Relaxed structures: SrCaCd4Bi4

In SrCaCd4Bi4, every Cd atom was replaced by Mg, Zn or Hg. Each began in the structure of SrCaCd4Bi4, and the atoms and the lattice relaxed within its symmetry.

SrCaHg4Bi4 (P2/m), held on the lattice of SrCaCd4Bi4, relaxed in PBEsol (VASP):
{"group": "P2/m", "cell": {"a": 7.718, "b": 4.805, "c": 8.276, "beta": 90.19}, "sites": [["Bi", "2m", 0.2466, 0, 0.3897], ["Bi", "2n", 0.2441, 0.5, 0.8255], ["Ca", "1f", 0, 0.5, 0.5], ["Hg", "2m", 0.4278, 0, 0.766], ["Hg", "2n", 0.2309, 0.5, 0.1802], ["Sr", "1a", 0, 0, 0]]}
